SrRuRhP2 (I-4m2)

The starting structure is a calculated one from the Open Quantum Materials Database.

How was it computed?
The geometry is from r2SCAN (our DFT code, 500 eV cutoff) under symmetry constraints. Values from the hybrid HSE06 (our DFT code) follow a separate relaxation.

Computing times, on virtual CPUs of a shared Intel Xeon server
Method | k-points | One run
r2SCAN (our DFT code) | 10×10×10 | 79 s on 1 CPU
LAK (VASP) | 10×10×10 | not given
r2SCAN-L (VASP) | 10×10×10 | not given
HSE03 (our DFT code) | 8×8×8 | 2 min on 4 CPUs
HSE06 (our DFT code) | 8×8×8 | 2.1 min on 4 CPUs
One run is the wall time to compute the 5-atom cell from scratch, at fixed geometry with those k-points, plus any analysis of its bands, orbitals and charges, which differs between methods.

The formation energy's elemental references include orthorhombic P. The plasma energy is the unscreened one, from the bands' slopes on the Fermi surface, which was sampled on a fine grid of its own, and not on the k-mesh. It is not the plasmon's energy, which is shifted by transitions between bands. Among metals that have been measured, Drude fits to optical data mostly come within 10% of such values for simple and noble metals. They are up to about 40% lower for transition metals and their compounds, and lower still for strongly correlated ones. The mean over directions is a root mean square, and can be far from the value in any one direction: here the values in the basal plane and along c differ by a factor of up to 1.8. The resistivity is only the part that phonons cause in a perfect, ordered crystal, by the Boltzmann equation with harmonic phonons and no thermal expansion. In tests, half of 74 compounds measured 1.1 to 2 times r2SCAN's value, or 1.2 to 2.1 times PBEsol's, in part from their defects. A quarter measured more, carbides often several times as much, and a few about a third less than was computed. The mean over directions is the inverse of the mean conductivity, and is near a polycrystal's value. HSE06 tends to make a metal's bands too wide and its moments too large, so a GGA is often nearer to measurement.

What does the calculation predict?
Method | Formation energy (eV/atom) | Volume per atom (Å³) | Resistivity from phonons at 300 K (mean over directions), in μΩ cm | Drude plasma energy (mean over directions), in eV
r2SCAN | −1.089 | 18.57 | 28.9 | 3.60
HSE06 | −1.135 | 18.30 | n/a | n/a

It has no band gap in r2SCAN. It has none in HSE03 or HSE06 either.

What is known of its stability?
At 0 K, r2SCAN finds no imaginary vibration in a supercell of 320 atoms.

Where are the atoms?
Tetragonal, I-4m2 (No. 119), with a = 3.963 Å, c = 11.821 Å
P 4e (0, 0, 0.3529)
Sr 2a (0, 0, 0)
Ru 2d (1/2, 0, 1/4)
Rh 2c (0, 1/2, 1/4)